Magnetic moments of Bi2SbFe3O9 (C2/m)

The starting structure is that of BiFeO3 (C2/m), with the Bi on one of its sites replaced by Sb.

VASP relaxed the atoms and the lattice in PBE+U, with PBE PAW potentials (O, Fe_pv, Sb, Bi), a 520 eV cutoff, Gaussian smearing of 0.05 eV, U = 5.3 eV on Fe d and 3×3×4 k-points along the computed cell's own vectors. r2SCAN was run once at that geometry, with no U, from the same starting spins. The spins are collinear and spin–orbit coupling is left out, so no moment has an orbital part. An atom's moment is the part within a sphere round it, so the atoms' moments needn't add up to the cell's. In a test, such moments on V to Ni lay typically 0.2 to 0.4 μB from measured ordered moments. In a test, a search of spin orders like the one below ended with antiparallel spins for three in four known antiferromagnets, and with parallel ones for seven in eight ferromagnets.

Computing times, on virtual CPUs of a shared server
Method | k-points | Work | Runs | Total CPU time
PBE+U (VASP) | 3×3×4 | 1 cell of 30 atoms, relaxed | 6 | 4.2 h
r2SCAN (VASP) | 3×3×4 | 1 cell of 30 atoms, fixed geometry | 1 | 2.1 h
A total includes any relaxation, mostly from another method's geometry, and further runs for band edges, spin states, other properties or references, whose cells and meshes can differ.

The PBE+U formation energy is against the pure elements, each relaxed by the same method but with no U on Fe. It includes the fitted corrections of Wang et al. (2021) that the Materials Project uses: −0.687 eV for each O and −2.256 eV for each Fe. In a test on known compounds, such values lay typically 0.05 eV per atom from measured enthalpies, and over 0.18 in one case of ten. It doesn't show whether the crystal is stable against other compounds.

The crystal is monoclinic (C2/m). Its 30-atom cell in POSCAR format:
Bi2SbFe3O9
1.0
8.9891 -3.9385 -0.0343
8.9891 3.9385 -0.0343
-1.7588 0 5.3433
O Fe Sb Bi
18 6 2 4
Direct
0.6141 0.6141 0.813
0.3859 0.3859 0.187
0.7011 0.2989 0
0.2989 0.7011 0
0.9498 0.413 0.1319
0.413 0.9498 0.1319
0.0502 0.587 0.8681
0.587 0.0502 0.8681
0.0445 0.6465 0.3929
0.6465 0.0445 0.3929
0.9555 0.3535 0.6071
0.3535 0.9555 0.6071
0.6855 0.3145 0.5
0.3145 0.6855 0.5
0.0586 0.0586 0.7431
0.9414 0.9414 0.2569
0.7269 0.7269 0.5394
0.2731 0.2731 0.4606
0 0.5 0.5
0.5 0 0.5
0.8297 0.3361 0.8499
0.3361 0.8297 0.8499
0.1703 0.6639 0.1501
0.6639 0.1703 0.1501
0.0891 0.0891 0.4151
0.9109 0.9109 0.5849
0.7508 0.7508 0.9664
0.2492 0.2492 0.0336
0.5798 0.5798 0.3761
0.4202 0.4202 0.6239

Spin moments in μB, in the same order of atoms:
PBE+U: 0.00 0.00 0.00 0.00 −0.03 0.03 −0.03 0.03 0.02 −0.02 0.02 −0.02 0.00 0.00 0.00 0.00 0.00 0.00 4.24 −4.24 −4.22 4.22 −4.22 4.22 0.00 0.00 0.00 0.00 0.00 0.00
r2SCAN: 0.00 0.00 0.00 0.00 −0.04 0.04 −0.04 0.04 0.04 −0.04 0.04 −0.04 0.00 0.00 0.00 0.00 0.00 0.00 4.03 −4.03 −4.00 4.00 −4.00 4.00 0.00 0.00 0.00 0.00 0.00 0.00

Property | Method and value
Net spin moment of the 30-atom cell | PBE+U gives 0.00 μB, r2SCAN gives 0.00 μB
Formation energy | PBE+U gives −1.671 eV/atom
Volume | PBE+U gives 12.60 Å³ per atom

In PBE+U the state given has antiparallel spins that cancel, and a gap at the computed k-points. Its spins started with sizes of 5 μB on Fe. The crystal was first relaxed from a start with parallel spins, and two other patterns of signs were then tried at that geometry. The lower lay 172 meV per atom of Fe below the first state, so it was relaxed in its turn and is the one given. The first had parallel spins, with a net moment of 30.00 μB for this cell. An order that wasn't tried may lie lower. The relaxation kept the symmetry of the atoms and their starting spins. Any distortions of under 0.02 Å were then averaged out.